Relaxed structures: AlHf2VO8

One point defect at a time was put into AlHf2VO8: Hf vacancy (site 1 of 2); V-on-Hf antisite (site 1 of 2). The perfect cell has 24 atoms. Its lattice was held, and the atoms relaxed.

AlHf2VO8 (I-4), relaxed in PBE (VASP):
{"group": "I-4", "cell": {"a": 4.889, "c": 10.452}, "sites": [["Al", "2a", 0, 0, 0], ["Hf", "2b", 0, 0, 0.5], ["Hf", "2c", 0, 0.5, 0.25], ["O", "8g", 0.1718, 0.7616, 0.669], ["O", "8g", 0.1759, 0.2724, 0.0844], ["V", "2d", 0, 0.5, 0.75]]}

A neutral Hf vacancy (site 1 of 2) in AlHf2VO8 (I-4), 24-atom cell, spin-polarized, relaxed in PBE (VASP):
23
Lattice="2.4447 2.4447 -5.2259 2.4447 2.4447 5.2259 4.8893 -4.8893 0" pbc="T T T"
Al 2.445 2.445 -5.012
O 5.813 -1.639 -4.422
O 3.965 1.639 -4.422
Hf 4.901 -2.439 -2.572
Hf 4.878 2.439 -2.572
V 7.374 -0.131 -2.528
V 2.405 0.131 -2.528
O 6.425 -1.241 -1.647
O 3.354 1.241 -1.647
O 5.601 -3.943 -1.216
O 4.178 3.943 -1.216
O 4.09 -1.412 -0.806
O 5.689 1.412 -0.806
Al 4.889 0 -0.05
O 6.162 -0.684 1.065
O 3.617 0.684 1.065
O 5.819 -3.525 1.595
O 3.96 3.525 1.595
O 3.627 -1.737 1.847
O 6.152 1.737 1.847
O 5.653 -1.063 3.385
O 4.126 1.063 3.385
Hf 4.889 0 5.212

A neutral V-on-Hf antisite (site 1 of 2) in AlHf2VO8 (I-4), 24-atom cell, spin-polarized, relaxed in PBE (VASP):
24
Lattice="2.4447 2.4447 -5.2259 2.4447 2.4447 5.2259 4.8893 -4.8893 0" pbc="T T T"
O 6.022 -1.558 -4.347
O 3.756 1.558 -4.347
Hf 4.94 -2.422 -2.598
Hf 4.839 2.422 -2.598
O 6.45 -1.183 -1.808
O 3.328 1.183 -1.808
O 4.003 -1.304 -0.921
O 5.776 1.304 -0.921
O 5.859 -3.44 -0.753
O 3.919 3.44 -0.753
Al 4.889 0 -0.011
V 2.445 2.445 0.114
O 6.29 -0.976 0.805
O 3.488 0.976 0.805
O 3.661 -1.479 1.679
O 6.118 1.479 1.679
O 6.171 -3.298 1.844
O 3.607 3.298 1.844
V 4.873 -2.408 2.589
V 4.906 2.408 2.589
O 5.82 -1.184 3.478
O 3.959 1.184 3.478
Hf 4.889 0 5.196
Al 2.445 2.445 5.215
